Relaxed structures: In2Ga2AlP5

In In2Ga2AlP5, every P atom was replaced by N, As or Sb. Each began in the structure of In2Ga2AlP5, and the atoms and the lattice relaxed within its symmetry.

In2Ga2AlAs5 (R3m), relaxed in PBEsol (VASP):
{"group": "R3m", "cell": {"a": 4.129, "c": 50.669}, "sites": [["Al", "3a", 0, 0, 0.3986], ["As", "3a", 0, 0, 0.1518], ["As", "3a", 0, 0, 0.35], ["As", "3a", 0, 0, 0.5485], ["As", "3a", 0, 0, 0.7469], ["As", "3a", 0, 0, 0.9533], ["Ga", "3a", 0, 0, 0.0015], ["Ga", "3a", 0, 0, 0.2001], ["In", "3a", 0, 0, 0.6005], ["In", "3a", 0, 0, 0.7989]]}

In2Ga2AlAs5 (Cm), held on the lattice of In2Ga2AlP5, relaxed in PBEsol (VASP):
{"group": "Cm", "cell": {"a": 6.881, "b": 3.973, "c": 16.42, "beta": 98.03}, "sites": [["Al", "2a", 0.1013, 0.5, 0.8037], ["As", "2a", 0.0463, 0, 0.1392], ["As", "2a", 0.1501, 0.5, 0.9499], ["As", "2a", 0.2535, 0, 0.7604], ["As", "2a", 0.3479, 0.5, 0.5441], ["As", "2a", 0.4517, 0, 0.3552], ["Ga", "2a", 0.2997, 0.5, 0.3991], ["Ga", "2a", 0.4983, 0.5, 0.9944], ["In", "2a", 0.2014, 0, 0.6045], ["In", "2a", 0.3997, 0, 0.1995]]}
